Magnetic moments of Cs2Ni3SnF12 (R-3m)

The starting structure is that of Cs2Cu3SnF12 (R-3m), with Cu replaced by Ni.

Method
VASP relaxed the atoms and the lattice in PBE+U, with PBE PAW potentials (F, Ni_pv, Sn_d, Cs_sv), a 520 eV cutoff, Gaussian smearing of 0.05 eV, U = 6.2 eV on Ni d and 4×4×4 k-points along the computed cell's own vectors. r2SCAN was run once at that geometry, with no U, from the same starting spins. The spins are collinear and spin–orbit coupling is left out, so no moment has an orbital part. An atom's moment is the part within a sphere round it, so the atoms' moments needn't add up to the cell's. In a test, such moments on V to Ni lay typically 0.2 to 0.4 μB from measured ordered moments. In a test, a search of spin orders like the one below ended with antiparallel spins for three in four known antiferromagnets, and with parallel ones for seven in eight ferromagnets.

Computing times, on virtual CPUs of a shared server
Method | k-points | Work | Runs | Total CPU time
PBE+U (VASP) | 4×4×4 | 1 cell of 18 atoms, relaxed | 5 | 4.3 h
r2SCAN (VASP) | 4×4×4 | 1 cell of 18 atoms, fixed geometry | 1 | 2.2 h
A total includes any relaxation, mostly from another method's geometry, and further runs for band edges, spin states, other properties or references, whose cells and meshes can differ.

The PBE+U formation energy is against the pure elements, each relaxed by the same method but with no U on Ni. It includes the fitted corrections of Wang et al. (2021) that the Materials Project uses: −0.462 eV for each F and −2.541 eV for each Ni. In a test on known compounds, such values lay typically 0.05 eV per atom from measured enthalpies, and over 0.18 in one case of ten. It doesn't show whether the crystal is stable against other compounds.

Structure
The crystal is trigonal (R-3m). Its 18-atom cell in JSON:
{"lattice_angstrom": [[3.709, 2.1414, 6.35], [-3.709, 2.1414, 6.35], [0.0, -4.2828, 6.35]], "species": ["F", "F", "F", "F", "F", "F", "F", "F", "F", "F", "F", "F", "Ni", "Ni", "Ni", "Sn", "Cs", "Cs"], "fractional": [[0.5748, 0.1836, 0.1836], [0.1836, 0.1836, 0.5748], [0.1836, 0.5748, 0.1836], [0.4252, 0.8164, 0.8164], [0.8164, 0.8164, 0.4252], [0.8164, 0.4252, 0.8164], [0.1813, 0.5732, 0.5732], [0.5732, 0.5732, 0.1813], [0.5732, 0.1813, 0.5732], [0.8187, 0.4268, 0.4268], [0.4268, 0.4268, 0.8187], [0.4268, 0.8187, 0.4268], [0.5, 0.5, 0.0], [0.5, 0.0, 0.5], [0.0, 0.5, 0.5], [0.5, 0.5, 0.5], [0.1057, 0.1057, 0.1057], [0.8943, 0.8943, 0.8943]]}

Spin moments in μB, in the same order of atoms:
PBE+U: 0.04 0.00 0.00 0.04 0.00 0.00 −0.01 0.01 0.01 −0.01 0.01 0.01 1.84 1.84 −1.84 0.00 0.00 0.00
r2SCAN: 0.07 0.00 0.00 0.07 0.00 0.00 −0.02 0.02 0.02 −0.02 0.02 0.02 1.76 1.76 −1.75 0.01 0.00 0.00

Results
Net spin moment of the 18-atom cell: PBE+U gives 2.00 μB, r2SCAN gives 2.00 μB
Formation energy: PBE+U gives −2.675 eV/atom
Volume: PBE+U gives 16.81 Å³ per atom

In PBE+U the state given has antiparallel spins that don't cancel, and a gap at the computed k-points. Its spins started with sizes of 3 μB on Ni. The crystal was first relaxed from a start with parallel spins, and one other pattern of signs was then tried at that geometry. That lay 9 meV per atom of Ni below the first state, so it was relaxed in its turn and is the one given. The first had parallel spins, with a net moment of 6.00 μB for this cell. So small a difference leaves the true order open. The relaxation kept the symmetry of the atoms and their starting spins. Any distortions of under 0.02 Å were then averaged out.